Relaxed structures: LaYAl2O6

In LaYAl2O6, every Y atom was replaced by Sc, Fe, Lu or Bi. Each began in the structure of LaYAl2O6, and the atoms and the lattice relaxed within its symmetry.

LaBiAl2O6 (P4/mmm), held on the lattice of LaYAl2O6, relaxed in PBE (VASP):
{"group": "P4/mmm", "cell": {"a": 3.763, "c": 7.524}, "sites": [["Al", "2g", 0, 0, 0.2514], ["Bi", "1d", 0.5, 0.5, 0.5], ["La", "1c", 0.5, 0.5, 0], ["O", "1a", 0, 0, 0], ["O", "1b", 0, 0, 0.5], ["O", "4i", 0, 0.5, 0.2497]]}
